Computed properties of NaLiB2O4 (I-4)

NaLiB2O4 was built from KLiB2O4 (I-4; itself made from LiBO2 by substitution) by replacing K by Na.

The geometry is from PBE (Quantum ESPRESSO, 45 Ry cutoff) under symmetry constraints. Single-point runs followed with the hybrid HSE06@PBE (GPAW) and r2SCAN (VASP). Values from the machine-learned potential SevenNet-l3i5 follow a separate relaxation.

Computing times, on virtual CPUs of a shared server
Method | k-points | One run
PBE (Quantum ESPRESSO) | 7×7×7 | 2.2 min on 1 CPU
r2SCAN (VASP) | 7×7×7 | not given
HSE06@PBE (GPAW) | 4×4×4 | not given
SevenNet-l3i5 | n/a | under 1 s on 1 CPU
One run is the wall time to compute the 8-atom cell from scratch, at fixed geometry with those k-points, plus any analysis of its bands, orbitals and charges, which differs between methods.

Property | Method and value
Band gap (eV) | PBE gives 6.79, HSE06@PBE gives 8.57, r2SCAN gives 7.50
Formation energy (eV/atom) | PBE gives −2.230, SevenNet-l3i5 gives −2.250
Volume per atom (Å³) | PBE gives 8.15, SevenNet-l3i5 gives 8.14
Bulk modulus (GPa) | SevenNet-l3i5 gives 141

In PBE the gap is indirect; the valence edge is mainly O p; the conduction edge is mainly O s and Na s.

At 0 K, SevenNet-l3i5 finds no imaginary vibration in a supercell of 64 atoms.

data_NaLiB2O4
_symmetry_space_group_name_H-M 'I-4'
_symmetry_Int_Tables_number 82
_cell_length_a 4.483
_cell_length_b 4.483
_cell_length_c 6.485
_cell_angle_alpha 90
_cell_angle_beta 90
_cell_angle_gamma 90
loop_
_atom_site_label
_atom_site_fract_x
_atom_site_fract_y
_atom_site_fract_z
Li1 0.5 0 0.25
B1 0 0.5 0.25
B2 0 0 0
O1 0.2571 0.3704 0.3699
Na1 0 0 0.5

Na has 4 O at 2.19 Å; Li has 4 O at 2.13 Å; B has 4 O at 1.49 to 1.51 Å.